Relaxed structures: CoGa

Biaxial strain was applied to CoGa in the (111) plane. Positive strain is tensile. The atoms and the rest of the lattice relaxed, so that the only stress is the imposed one.

CoGa (Pm-3m), relaxed in AM05 (VASP):
{"group": "Pm-3m", "cell": {"a": 2.837}, "sites": [["Co", "1a", 0, 0, 0], ["Ga", "1b", 0.5, 0.5, 0.5]]}

CoGa (Pm-3m), relaxed in r2SCAN+rVV10 (our DFT code):
{"group": "Pm-3m", "cell": {"a": 2.835}, "sites": [["Co", "1a", 0, 0, 0], ["Ga", "1b", 0.5, 0.5, 0.5]]}

CoGa (Pm-3m), relaxed in OFR2 (VASP):
{"group": "Pm-3m", "cell": {"a": 2.831}, "sites": [["Co", "1a", 0, 0, 0], ["Ga", "1b", 0.5, 0.5, 0.5]]}

CoGa (Pm-3m), relaxed in HSE06 (our DFT code):
{"group": "Pm-3m", "cell": {"a": 2.839}, "sites": [["Co", "1a", 0, 0, 0], ["Ga", "1b", 0.5, 0.5, 0.5]]}

CoGa (Pm-3m), -1.5% biaxial strain in the (111) plane, relaxed in r2SCAN (our DFT code):
{"group": "R-3m", "cell": {"a": 3.962, "c": 4.98}, "sites": [["Co", "3a", 0, 0, 0], ["Ga", "3b", 0, 0, 0.5]]}

CoGa (Pm-3m), -1.5% biaxial strain in the (111) plane, relaxed in PBEsol (Quantum ESPRESSO):
{"group": "R-3m", "cell": {"a": 3.952, "c": 4.971}, "sites": [["Co", "3a", 0, 0, 0], ["Ga", "3b", 0, 0, 0.5]]}

CoGa (Pm-3m), -1.5% biaxial strain in the (111) plane, relaxed in AM05 (VASP):
{"group": "R-3m", "cell": {"a": 3.952, "c": 4.967}, "sites": [["Co", "3a", 0, 0, 0], ["Ga", "3b", 0, 0, 0.5]]}

CoGa (Pm-3m), -1.5% biaxial strain in the (111) plane, relaxed in r2SCAN+rVV10 (our DFT code):
{"group": "R-3m", "cell": {"a": 3.95, "c": 4.964}, "sites": [["Co", "3a", 0, 0, 0], ["Ga", "3b", 0, 0, 0.5]]}

CoGa (Pm-3m), -1.5% biaxial strain in the (111) plane, relaxed in OFR2 (VASP):
{"group": "R-3m", "cell": {"a": 3.944, "c": 4.961}, "sites": [["Co", "3a", 0, 0, 0], ["Ga", "3b", 0, 0, 0.5]]}

CoGa (Pm-3m), -1.5% biaxial strain in the (111) plane, relaxed in HSE06 (our DFT code):
{"group": "R-3m", "cell": {"a": 3.955, "c": 4.977}, "sites": [["Co", "3a", 0, 0, 0], ["Ga", "3b", 0, 0, 0.5]]}

CoGa (Pm-3m), -0.75% biaxial strain in the (111) plane, relaxed in r2SCAN (our DFT code):
{"group": "R-3m", "cell": {"a": 3.992, "c": 4.952}, "sites": [["Co", "3a", 0, 0, 0], ["Ga", "3b", 0, 0, 0.5]]}

CoGa (Pm-3m), -0.75% biaxial strain in the (111) plane, relaxed in PBEsol (Quantum ESPRESSO):
{"group": "R-3m", "cell": {"a": 3.982, "c": 4.941}, "sites": [["Co", "3a", 0, 0, 0], ["Ga", "3b", 0, 0, 0.5]]}

CoGa (Pm-3m), -0.75% biaxial strain in the (111) plane, relaxed in AM05 (VASP):
{"group": "R-3m", "cell": {"a": 3.982, "c": 4.939}, "sites": [["Co", "3a", 0, 0, 0], ["Ga", "3b", 0, 0, 0.5]]}

CoGa (Pm-3m), -0.75% biaxial strain in the (111) plane, relaxed in r2SCAN+rVV10 (our DFT code):
{"group": "R-3m", "cell": {"a": 3.98, "c": 4.936}, "sites": [["Co", "3a", 0, 0, 0], ["Ga", "3b", 0, 0, 0.5]]}

CoGa (Pm-3m), -0.75% biaxial strain in the (111) plane, relaxed in OFR2 (VASP):
{"group": "R-3m", "cell": {"a": 3.974, "c": 4.931}, "sites": [["Co", "3a", 0, 0, 0], ["Ga", "3b", 0, 0, 0.5]]}

CoGa (Pm-3m), -0.75% biaxial strain in the (111) plane, relaxed in HSE06 (our DFT code):
{"group": "R-3m", "cell": {"a": 3.985, "c": 4.947}, "sites": [["Co", "3a", 0, 0, 0], ["Ga", "3b", 0, 0, 0.5]]}

CoGa (Pm-3m), +0.75% biaxial strain in the (111) plane, relaxed in r2SCAN (our DFT code):
{"group": "R-3m", "cell": {"a": 4.052, "c": 4.902}, "sites": [["Co", "3a", 0, 0, 0], ["Ga", "3b", 0, 0, 0.5]]}

CoGa (Pm-3m), +0.75% biaxial strain in the (111) plane, relaxed in PBEsol (Quantum ESPRESSO):
{"group": "R-3m", "cell": {"a": 4.043, "c": 4.891}, "sites": [["Co", "3a", 0, 0, 0], ["Ga", "3b", 0, 0, 0.5]]}

CoGa (Pm-3m), +0.75% biaxial strain in the (111) plane, relaxed in AM05 (VASP):
{"group": "R-3m", "cell": {"a": 4.042, "c": 4.892}, "sites": [["Co", "3a", 0, 0, 0], ["Ga", "3b", 0, 0, 0.5]]}

CoGa (Pm-3m), +0.75% biaxial strain in the (111) plane, relaxed in r2SCAN+rVV10 (our DFT code):
{"group": "R-3m", "cell": {"a": 4.04, "c": 4.888}, "sites": [["Co", "3a", 0, 0, 0], ["Ga", "3b", 0, 0, 0.5]]}

CoGa (Pm-3m), +0.75% biaxial strain in the (111) plane, relaxed in OFR2 (VASP):
{"group": "R-3m", "cell": {"a": 4.034, "c": 4.88}, "sites": [["Co", "3a", 0, 0, 0], ["Ga", "3b", 0, 0, 0.5]]}

CoGa (Pm-3m), +0.75% biaxial strain in the (111) plane, relaxed in HSE06 (our DFT code):
{"group": "R-3m", "cell": {"a": 4.045, "c": 4.89}, "sites": [["Co", "3a", 0, 0, 0], ["Ga", "3b", 0, 0, 0.5]]}

CoGa (Pm-3m), +1.5% biaxial strain in the (111) plane, relaxed in r2SCAN (our DFT code):
{"group": "R-3m", "cell": {"a": 4.083, "c": 4.881}, "sites": [["Co", "3a", 0, 0, 0], ["Ga", "3b", 0, 0, 0.5]]}

CoGa (Pm-3m), +1.5% biaxial strain in the (111) plane, relaxed in PBEsol (Quantum ESPRESSO):
{"group": "R-3m", "cell": {"a": 4.073, "c": 4.87}, "sites": [["Co", "3a", 0, 0, 0], ["Ga", "3b", 0, 0, 0.5]]}

CoGa (Pm-3m), +1.5% biaxial strain in the (111) plane, relaxed in AM05 (VASP):
{"group": "R-3m", "cell": {"a": 4.072, "c": 4.872}, "sites": [["Co", "3a", 0, 0, 0], ["Ga", "3b", 0, 0, 0.5]]}

CoGa (Pm-3m), +1.5% biaxial strain in the (111) plane, relaxed in r2SCAN+rVV10 (our DFT code):
{"group": "R-3m", "cell": {"a": 4.07, "c": 4.867}, "sites": [["Co", "3a", 0, 0, 0], ["Ga", "3b", 0, 0, 0.5]]}

CoGa (Pm-3m), +1.5% biaxial strain in the (111) plane, relaxed in OFR2 (VASP):
{"group": "R-3m", "cell": {"a": 4.064, "c": 4.858}, "sites": [["Co", "3a", 0, 0, 0], ["Ga", "3b", 0, 0, 0.5]]}

CoGa (Pm-3m), +1.5% biaxial strain in the (111) plane, relaxed in HSE06 (our DFT code):
{"group": "R-3m", "cell": {"a": 4.075, "c": 4.866}, "sites": [["Co", "3a", 0, 0, 0], ["Ga", "3b", 0, 0, 0.5]]}

CoGa (Pm-3m), +1.5% biaxial strain in the (111) plane, other dimensions held, relaxed in r2SCAN (our DFT code):
{"group": "R-3m", "cell": {"a": 4.083, "c": 4.926}, "sites": [["Co", "3a", 0, 0, 0], ["Ga", "3b", 0, 0, 0.5]]}

CoGa (Pm-3m), +1.5% biaxial strain in the (111) plane, other dimensions held, relaxed in PBEsol (Quantum ESPRESSO):
{"group": "R-3m", "cell": {"a": 4.073, "c": 4.914}, "sites": [["Co", "3a", 0, 0, 0], ["Ga", "3b", 0, 0, 0.5]]}

CoGa (Pm-3m), +1.5% biaxial strain in the (111) plane, other dimensions held, relaxed in AM05 (VASP):
{"group": "R-3m", "cell": {"a": 4.072, "c": 4.914}, "sites": [["Co", "3a", 0, 0, 0], ["Ga", "3b", 0, 0, 0.5]]}

CoGa (Pm-3m), +1.5% biaxial strain in the (111) plane, other dimensions held, relaxed in r2SCAN+rVV10 (our DFT code):
{"group": "R-3m", "cell": {"a": 4.07, "c": 4.911}, "sites": [["Co", "3a", 0, 0, 0], ["Ga", "3b", 0, 0, 0.5]]}

CoGa (Pm-3m), +1.5% biaxial strain in the (111) plane, other dimensions held, relaxed in OFR2 (VASP):
{"group": "R-3m", "cell": {"a": 4.064, "c": 4.904}, "sites": [["Co", "3a", 0, 0, 0], ["Ga", "3b", 0, 0, 0.5]]}

CoGa (Pm-3m), +1.5% biaxial strain in the (111) plane, other dimensions held, relaxed in HSE06 (our DFT code):
{"group": "R-3m", "cell": {"a": 4.075, "c": 4.917}, "sites": [["Co", "3a", 0, 0, 0], ["Ga", "3b", 0, 0, 0.5]]}
